Relaxed structures: Li2ClBr

In Li2ClBr, one Cl atom in 8 was replaced by S, Te or I. All runs used one cell of 32 atoms, in which the atoms and the lattice relaxed.

Li2ClBr (I-42d), relaxed in r2SCAN (VASP):
{"group": "I-42d", "cell": {"a": 5.635, "c": 11.293}, "sites": [["Br", "4a", 0, 0, 0], ["Cl", "4b", 0, 0, 0.5], ["Li", "8d", 0.227, 0.75, 0.625]]}

Li2ClBr (I-42d), relaxed in PBEsol (GPAW):
{"group": "I-42d", "cell": {"a": 5.657, "c": 11.277}, "sites": [["Br", "4a", 0, 0, 0], ["Cl", "4b", 0, 0, 0.5], ["Li", "8d", 0.2274, 0.75, 0.625]]}

S substituting for Cl in Li2ClBr (I-42d), 1 in 8, spin-polarized, relaxed in r2SCAN (VASP):
{"group": "I-4", "cell": {"a": 7.896, "c": 23.101}, "sites": [["Br", "4e", 0, 0, 0.2514], ["Br", "4f", 0, 0.5, 0.5016], ["Br", "8g", 0.2451, 0.2523, 0.1238], ["Cl", "2a", 0, 0, 0], ["Cl", "2b", 0, 0, 0.5], ["Cl", "2c", 0, 0.5, 0.25], ["Cl", "8g", 0.2473, 0.7491, 0.1232], ["Li", "8g", 0.01, 0.2373, 0.9376], ["Li", "8g", 0.0108, 0.7382, 0.6825], ["Li", "8g", 0.012, 0.2405, 0.4391], ["Li", "8g", 0.0134, 0.7391, 0.1878], ["S", "2d", 0, 0.5, 0.75]]}

S substituting for Cl in Li2ClBr (I-42d), 1 in 8, spin-polarized, relaxed in PBEsol (GPAW):
{"group": "I-4", "cell": {"a": 7.888, "c": 23.261}, "sites": [["Br", "4e", 0, 0, 0.252], ["Br", "4f", 0, 0.5, 0.5018], ["Br", "8g", 0.2442, 0.2513, 0.1239], ["Cl", "2a", 0, 0, 0], ["Cl", "2b", 0, 0, 0.5], ["Cl", "2c", 0, 0.5, 0.25], ["Cl", "8g", 0.2465, 0.7484, 0.1235], ["Li", "8g", 0.0104, 0.7365, 0.6823], ["Li", "8g", 0.011, 0.2411, 0.4388], ["Li", "8g", 0.0113, 0.2365, 0.9374], ["Li", "8g", 0.0134, 0.7396, 0.1884], ["S", "2d", 0, 0.5, 0.75]]}

Te substituting for Cl in Li2ClBr (I-42d), 1 in 8, spin-polarized, relaxed in r2SCAN (VASP):
{"group": "I-4", "cell": {"a": 7.992, "c": 23.177}, "sites": [["Br", "4e", 0, 0, 0.2534], ["Br", "4f", 0, 0.5, 0.5062], ["Br", "8g", 0.2349, 0.2565, 0.1214], ["Cl", "2a", 0, 0, 0], ["Cl", "2b", 0, 0, 0.5], ["Cl", "2c", 0, 0.5, 0.25], ["Cl", "8g", 0.2414, 0.7437, 0.1207], ["Li", "8g", 0.0081, 0.7608, 0.6732], ["Li", "8g", 0.0108, 0.2478, 0.4423], ["Li", "8g", 0.011, 0.2329, 0.937], ["Li", "8g", 0.0164, 0.74, 0.1894], ["Te", "2d", 0, 0.5, 0.75]]}

Te substituting for Cl in Li2ClBr (I-42d), 1 in 8, spin-polarized, relaxed in PBEsol (GPAW):
{"group": "I-4", "cell": {"a": 7.972, "c": 23.335}, "sites": [["Br", "4e", 0, 0, 0.2526], ["Br", "4f", 0, 0.5, 0.5062], ["Br", "8g", 0.2358, 0.257, 0.1216], ["Cl", "2a", 0, 0, 0], ["Cl", "2b", 0, 0, 0.5], ["Cl", "2c", 0, 0.5, 0.25], ["Cl", "8g", 0.2414, 0.7436, 0.1209], ["Li", "8g", 0.0088, 0.7608, 0.6741], ["Li", "8g", 0.0103, 0.233, 0.9364], ["Li", "8g", 0.011, 0.2473, 0.4423], ["Li", "8g", 0.0158, 0.7391, 0.1889], ["Te", "2d", 0, 0.5, 0.75]]}

I substituting for Cl in Li2ClBr (I-42d), 1 in 8, relaxed in r2SCAN (VASP):
{"group": "I-4", "cell": {"a": 8.091, "c": 22.63}, "sites": [["Br", "4e", 0, 0, 0.2498], ["Br", "4f", 0, 0.5, 0.5047], ["Br", "8g", 0.2421, 0.2562, 0.1223], ["Cl", "2a", 0, 0, 0], ["Cl", "2b", 0, 0, 0.5], ["Cl", "2c", 0, 0.5, 0.25], ["Cl", "8g", 0.2441, 0.7441, 0.122], ["I", "2d", 0, 0.5, 0.75], ["Li", "8g", 0.0108, 0.7651, 0.6784], ["Li", "8g", 0.0112, 0.2445, 0.4413], ["Li", "8g", 0.0113, 0.2349, 0.9365], ["Li", "8g", 0.0131, 0.7373, 0.188]]}

I substituting for Cl in Li2ClBr (I-42d), 1 in 8, relaxed in PBEsol (GPAW):
{"group": "I-4", "cell": {"a": 8.104, "c": 22.631}, "sites": [["Br", "4e", 0, 0, 0.2498], ["Br", "4f", 0, 0.5, 0.5053], ["Br", "8g", 0.2415, 0.2569, 0.1222], ["Cl", "2a", 0, 0, 0], ["Cl", "2b", 0, 0, 0.5], ["Cl", "2c", 0, 0.5, 0.25], ["Cl", "8g", 0.2439, 0.7444, 0.1219], ["I", "2d", 0, 0.5, 0.75], ["Li", "8g", 0.0101, 0.7645, 0.6782], ["Li", "8g", 0.0102, 0.2346, 0.9363], ["Li", "8g", 0.0115, 0.2457, 0.4418], ["Li", "8g", 0.0132, 0.7376, 0.188]]}
